Tetragonal Ag2AlBO4 from first principles

The starting structure is a calculated one from the Alexandria database (agm004785606).

We optimised the atoms and lattice with plane-wave r2SCAN in VASP, keeping the symmetry. We then ran the hybrid HSE06 (VASP) on the result. For comparison we relaxed it with PBEsol (GPAW).

Computing times, on virtual CPUs of a shared Intel Xeon server
Method | k-points | One run
r2SCAN (VASP) | 10×10×10 | not given
r2SCAN (GPAW) | 10×10×10 | 8.1 min on 8 CPUs
PBEsol (GPAW) | 10×10×10 | 2.6 min on 6 CPUs
TPSS (VASP) | 10×10×10 | not given
SCAN0 (VASP) | 6×6×6 | not given
HSE06 (VASP) | 6×6×6 | not given
RPA@r2SCAN (VASP) | n/a | not given
HSE06+BSE (VASP) | 8×8×8 | not given
One run is the wall time to compute the 8-atom cell from scratch, at fixed geometry with those k-points, plus any analysis of its bands, orbitals and charges, which differs between methods. The time of a method with +BSE in its name includes its semilocal bands and screening, but not the run whose gap it borrows. The RPA's time for a cell covers about twenty starts of its program, on the primitive cell and several k-meshes, which count as one run.

The crystal is tetragonal (I-4). Its primitive cell in POSCAR format:
Ag2AlBO4
1.0
-2.419 2.419 3.7179
2.419 -2.419 3.7179
2.419 2.419 -3.7179
B O Al Ag
1 4 1 2
Direct
0.75 0.25 0.5
0.5211 0.9112 0.1618
0.0888 0.2506 0.6099
0.7494 0.3593 0.8382
0.6407 0.4789 0.3901
0.5 0.5 0
0 0 0
0.25 0.75 0.5

At 0 K, the machine-learned potential SevenNet-l3i5 finds no imaginary vibration in a supercell of 64 atoms. The RPA's numerical error is about 5 meV per atom in a crystal with a clear gap and 15 in one without, or at times three times that, so it doesn't resolve smaller differences. In RPA@r2SCAN (VASP), at the r2SCAN geometry, this crystal's formation energy from the elements is −1.888 eV/atom.

Property | Method and value
Band gap (eV) | r2SCAN gives 1.29, HSE06 gives 2.49, PBEsol gives 0.74
Formation energy (eV/atom) | r2SCAN gives −1.902, PBEsol gives −1.680
Volume per atom (Å³) | r2SCAN gives 10.88, PBEsol gives 10.81
Harmonic-mean electron mass (m_e) | r2SCAN gives 0.397, PBEsol gives 0.368

In r2SCAN the gap is indirect; the valence edge is mainly Ag d and O p; the conduction edge is mainly Ag s and O s. SCAN0 typically makes a semiconductor's gap 0.7 eV too wide. The hybrid SCAN0 in the program VASP disagrees on the band gap, giving 3.46 eV. Local-orbital vdW-DF2 in the program SIESTA disagrees on the volume per atom, giving 11.90 Å³. Excitons were added by the Bethe-Salpeter equation (HSE06+BSE, in VASP), on r2SCAN bands moved rigidly to the gap of HSE06. In tests, such excitons' binding energies lay 10 to 90% above those of published calculations. The ions are held still. In a polar crystal their screening weakens the real binding, at times severalfold if it is well under 1 eV. In HSE06+BSE, the lowest direct exciton's binding energy is 0.43 eV. The binding energy counts from the smallest direct gap, and that exciton is dark or weak.